Magnetic moments of MgMnBO4 (Ccc2)

The starting structure is that of CaGaBO4 (Ccc2), with Ga replaced by Mn, and Ca replaced by Mg.

Method
VASP relaxed the atoms and the lattice in PBE+U, with PBE PAW potentials (B, O, Mg, Mn_pv), a 520 eV cutoff, Gaussian smearing of 0.05 eV, U = 3.9 eV on Mn d and 3×3×4 k-points along the computed cell's own vectors. r2SCAN was run once at that geometry, with no U, from the same starting spins. The spins are collinear and spin–orbit coupling is left out, so no moment has an orbital part. An atom's moment is the part within a sphere round it, so the atoms' moments needn't add up to the cell's. In a test, such moments on V to Ni lay typically 0.2 to 0.4 μB from measured ordered moments. In a test, a search of spin orders like the one below ended with antiparallel spins for three in four known antiferromagnets, and with parallel ones for seven in eight ferromagnets.

Computing times, on virtual CPUs of a shared Intel Xeon server
Method | k-points | Work | Runs | Total CPU time
PBE+U (VASP) | 3×3×4 | 1 cell of 28 atoms, relaxed | 7 | 2.1 h
r2SCAN (VASP) | 3×3×4 | 1 cell of 28 atoms, fixed geometry | 1 | 46 min
A total includes any relaxation, mostly from another method's geometry, and further runs for band edges, spin states, other properties or references, whose cells and meshes can differ.

The PBE+U formation energy is against the pure elements, each relaxed by the same method but with no U on Mn. It includes the fitted corrections of Wang et al. (2021) that the Materials Project uses: −0.687 eV for each O and −1.668 eV for each Mn. In a test on known compounds, such values lay typically 0.05 eV per atom from measured enthalpies, and over 0.18 in one case of ten. It doesn't show whether the crystal is stable against other compounds.

Results
Property | Method and value
Net spin moment of the 28-atom cell | PBE+U gives 0.00 μB, r2SCAN gives 0.00 μB
Formation energy | PBE+U gives −2.555 eV/atom
Volume | PBE+U gives 12.20 Å³ per atom

In PBE+U the state given has antiparallel spins that cancel, and a gap at the computed k-points. Its spins started with sizes of 5 μB on Mn. The crystal was first relaxed from a start with parallel spins, and two other patterns of signs were then tried at that geometry. The lower lay 15 meV per atom of Mn below the first state, so it was relaxed in its turn and is the one given. The first had parallel spins, with a net moment of 16.00 μB for this cell. An order that wasn't tried may lie lower. The relaxation kept the symmetry of the atoms and their starting spins. Any distortions of under 0.02 Å were then averaged out.

Structure
The crystal is orthorhombic (Ccc2). Its 28-atom cell in POSCAR format:
MgMnBO4
1.0
4.4116 -7.1908 0
4.4116 7.1908 0
0 0 5.3835
B O Mg Mn
4 16 4 4
Direct
0.1578 0.349 0.1267
0.651 0.8422 0.6266
0.8422 0.651 0.1267
0.349 0.1578 0.6266
0.7589 0.0015 0.7411
0.5583 0.6796 0.7437
0.3226 0.7882 0.1366
0.6796 0.5583 0.2437
0.4417 0.3204 0.7437
0.1341 0.3628 0.8732
0.2118 0.6774 0.6366
0.7882 0.3226 0.6366
0.6372 0.8659 0.3732
0.9985 0.2411 0.2411
0.8659 0.6372 0.8732
0.6774 0.2118 0.1366
0.0015 0.7589 0.2411
0.2411 0.9985 0.7411
0.3204 0.4417 0.2437
0.3628 0.1341 0.3732
0.5018 0.695 0.1135
0.305 0.4982 0.6135
0.4982 0.305 0.1135
0.695 0.5018 0.6135
0.7454 0.129 0.4312
0.129 0.7454 0.9312
0.871 0.2546 0.9312
0.2546 0.871 0.4312

Spin moments in μB, in the same order of atoms:
PBE+U: 0.00 0.00 0.00 0.00 −0.08 0.00 0.00 0.00 0.00 0.02 0.00 0.00 −0.02 0.08 −0.02 0.00 −0.08 0.08 0.00 0.02 0.00 0.00 0.00 0.00 3.84 3.84 −3.84 −3.84
r2SCAN: 0.00 0.00 0.00 0.00 −0.09 0.00 0.00 0.00 0.00 0.01 0.00 0.00 −0.01 0.09 −0.01 0.00 −0.09 0.09 0.00 0.01 0.00 0.00 0.00 0.00 3.69 3.69 −3.69 −3.69